Relaxed structures: Y2HfN3

In Y2HfN3, every Y atom was replaced by Sc, In, Dy or Lu. Each began in the structure of Y2HfN3, and the atoms and the lattice relaxed within its symmetry.

In2HfN3 (P-3m1), unstable to distortion according to a learned potential, relaxed in PBEsol (doubtful: two programs disagree under PBEsol):
{"group": "P-3m1", "cell": {"a": 3.245, "c": 8.238}, "sites": [["Hf", "1a", 0, 0, 0], ["In", "2d", "1/3", "2/3", 0.3353], ["N", "1b", 0, 0, 0.5], ["N", "2d", "1/3", "2/3", 0.8466]]}

In2HfN3 (P-3m1), unstable to distortion according to a learned potential, relaxed in r2SCAN+SOC:
{"group": "P-3m1", "cell": {"a": 3.253, "c": 8.242}, "sites": [["Hf", "1a", 0, 0, 0], ["In", "2d", "1/3", "2/3", 0.3354], ["N", "1b", 0, 0, 0.5], ["N", "2d", "1/3", "2/3", 0.8441]]}

In2HfN3 (P-3m1), unstable to distortion according to a learned potential, relaxed in HSE06:
{"group": "P-3m1", "cell": {"a": 3.238, "c": 8.192}, "sites": [["Hf", "1a", 0, 0, 0], ["In", "2d", "1/3", "2/3", 0.335], ["N", "1b", 0, 0, 0.5], ["N", "2d", "1/3", "2/3", 0.8398]]}

Lu2HfN3 (P-3m1), relaxed in PBEsol:
{"group": "P-3m1", "cell": {"a": 3.261, "c": 8.036}, "sites": [["Hf", "1a", 0, 0, 0], ["Lu", "2d", "1/3", "2/3", 0.3323], ["N", "1b", 0, 0, 0.5], ["N", "2d", "1/3", "2/3", 0.8449]]}

Lu2HfN3 (P-3m1), relaxed in r2SCAN+SOC:
{"group": "P-3m1", "cell": {"a": 3.279, "c": 8.082}, "sites": [["Hf", "1a", 0, 0, 0], ["Lu", "2d", "1/3", "2/3", 0.3323], ["N", "1b", 0, 0, 0.5], ["N", "2d", "1/3", "2/3", 0.8451]]}

Lu2HfN3 (P-3m1), relaxed in HSE06:
{"group": "P-3m1", "cell": {"a": 3.289, "c": 8.105}, "sites": [["Hf", "1a", 0, 0, 0], ["Lu", "2d", "1/3", "2/3", 0.332], ["N", "1b", 0, 0, 0.5], ["N", "2d", "1/3", "2/3", 0.846]]}

Lu2HfN3 (P-3m1), held on the lattice of Y2HfN3, relaxed in r2SCAN:
{"group": "P-3m1", "cell": {"a": 3.345, "c": 8.307}, "sites": [["Hf", "1a", 0, 0, 0], ["Lu", "2d", "1/3", "2/3", 0.3324], ["N", "1b", 0, 0, 0.5], ["N", "2d", "1/3", "2/3", 0.8465]]}

Lu2HfN3 (P-3m1), held on the lattice of Y2HfN3, relaxed in PBEsol:
{"group": "P-3m1", "cell": {"a": 3.322, "c": 8.247}, "sites": [["Hf", "1a", 0, 0, 0], ["Lu", "2d", "1/3", "2/3", 0.3324], ["N", "1b", 0, 0, 0.5], ["N", "2d", "1/3", "2/3", 0.8462]]}

Lu2HfN3 (P-3m1), held on the lattice of Y2HfN3, relaxed in r2SCAN+SOC:
{"group": "P-3m1", "cell": {"a": 3.345, "c": 8.306}, "sites": [["Hf", "1a", 0, 0, 0], ["Lu", "2d", "1/3", "2/3", 0.3324], ["N", "1b", 0, 0, 0.5], ["N", "2d", "1/3", "2/3", 0.8464]]}

Lu2HfN3 (P-3m1), held on the lattice of Y2HfN3, relaxed in HSE06:
{"group": "P-3m1", "cell": {"a": 3.339, "c": 8.278}, "sites": [["Hf", "1a", 0, 0, 0], ["Lu", "2d", "1/3", "2/3", 0.3321], ["N", "1b", 0, 0, 0.5], ["N", "2d", "1/3", "2/3", 0.847]]}
